Relaxed structures: RuRhAl

In RuRhAl, every Ru atom was replaced by Co, Cu, Mo or Ir. Each began in the structure of RuRhAl, and the atoms and the lattice relaxed within its symmetry.

CuRhAl (Pmmm), held on the lattice of RuRhAl, relaxed in PBEsol (VASP):
{"group": "Pmmm", "cell": {"a": 2.702, "b": 4.105, "c": 4.42}, "sites": [["Al", "1f", 0.5, 0.5, 0], ["Cu", "1d", 0.5, 0, 0.5], ["Rh", "1a", 0, 0, 0]]}
